Cubic Mg4Nb4FeRu3Ni4 from first principles

Mg4Nb4FeRu3Ni4 was built from MgNbRuNi (F-43m) by replacing 25% of the Ru by Fe in an ordered pattern.

We optimised the atoms and lattice with plane-wave r2SCAN in VASP, keeping the symmetry. We then ran all-electron LDA (VWN) (FLEUR) on the result. For comparison we relaxed it with the machine-learned potential PET-OMat-S and BEEF-vdW (VASP).

Computing times, on virtual CPUs of a shared Intel Xeon server
Method | k-points | One run
r2SCAN (VASP) | 5×5×5 | not given
r2SCAN (GPAW) | 5×5×5 | 19 min on 8 CPUs
BEEF-vdW (VASP) | 5×5×5 | not given
LDA (VWN) (FLEUR) | 5×5×5 | not given
revTPSS (VASP) | 5×5×5 | not given
PET-OMat-S | n/a | under 1 s on 1 CPU
One run is the wall time to compute the 16-atom cell from scratch, at fixed geometry with those k-points, plus any analysis of its bands, orbitals and charges, which differs between methods.

The properties listed below are for a state with no moment on Fe or Ni. BEEF-vdW is a GGA with nonlocal correlation for dispersion forces, fitted with surface chemistry in mind. The density of states is a broadened average over interpolated bands, and can be 20% or more from the value at the Fermi level itself.

The crystal is cubic (P-43m). Its primitive cell in extended XYZ format, in Å:
16
Lattice="0 6.1226 0 0 0 6.1226 6.1226 0 0" pbc="T T T"
Mg 0.008 0.008 0.008
Mg 3.054 0.008 3.054
Mg 3.054 3.054 0.008
Mg 0.008 3.054 3.054
Ni 4.592 4.592 4.592
Ni 1.531 4.592 1.531
Ni 1.531 1.531 4.592
Ni 4.592 1.531 1.531
Nb 3.034 3.034 3.034
Nb 0.027 3.034 0.027
Nb 0.027 0.027 3.034
Nb 3.034 0.027 0.027
Fe 1.531 1.531 1.531
Ru 4.592 1.531 4.592
Ru 4.592 4.592 1.531
Ru 1.531 4.592 4.592

Formation energy (eV/atom): r2SCAN gives −0.129, PET-OMat-S gives −0.124, BEEF-vdW gives −0.146
Volume per atom (Å³): r2SCAN gives 14.34, PET-OMat-S gives 14.70, BEEF-vdW gives 14.78
Bulk modulus (GPa): PET-OMat-S gives 157
Density of states within 0.4 eV of E_F (states/eV per atom): r2SCAN gives 0.73, BEEF-vdW gives 0.82, LDA (VWN) gives 0.79

It has no band gap in r2SCAN, and the states at the Fermi level are mainly Ni d and Nb d.

At 0 K, PET-OMat-S finds no imaginary vibration at the zone centre.